Relaxed structures: PtCu

One point defect at a time was put into PtCu: Cu vacancy; Pt vacancy; Cu-on-Pt antisite. The perfect cell has 32 atoms. Its lattice was held, and the atoms relaxed.

A neutral Cu vacancy in PtCu (R-3m), 32-atom cell, relaxed in PBEsol (GPAW):
{"group": "R-3m", "cell": {"a": 10.803, "c": 12.792}, "sites": [["Cu", "9e", 0, 0.5, 0], ["Cu", "18f", 0, 0.2485, 0], ["Cu", "18h", 0.0835, 0.167, 0.6667], ["Pt", "3b", 0, 0, 0.5], ["Pt", "9d", 0, 0.5, 0.5], ["Pt", "18g", 0, 0.2505, 0.5], ["Pt", "18h", 0.0823, 0.1647, 0.1654]]}

A neutral Pt vacancy in PtCu (R-3m), 32-atom cell, relaxed in PBEsol (GPAW):
{"group": "R-3m", "cell": {"a": 10.803, "c": 12.792}, "sites": [["Cu", "3b", 0, 0, 0.5], ["Cu", "9d", 0, 0.5, 0.5], ["Cu", "18g", 0, 0.2512, 0.5], ["Cu", "18h", 0.081, 0.162, 0.164], ["Pt", "9e", 0, 0.5, 0], ["Pt", "18f", 0, 0.246, 0], ["Pt", "18h", 0.0841, 0.1681, 0.6674]]}

A neutral Cu-on-Pt antisite in PtCu (R-3m), 32-atom cell, relaxed in PBEsol (GPAW):
{"group": "R-3m", "cell": {"a": 10.803, "c": 12.792}, "sites": [["Cu", "3a", 0, 0, 0], ["Cu", "3b", 0, 0, 0.5], ["Cu", "9d", 0, 0.5, 0.5], ["Cu", "18g", 0, 0.2508, 0.5], ["Cu", "18h", 0.0819, 0.1638, 0.1656], ["Pt", "9e", 0, 0.5, 0], ["Pt", "18f", 0, 0.2477, 0], ["Pt", "18h", 0.0838, 0.1675, 0.6668]]}
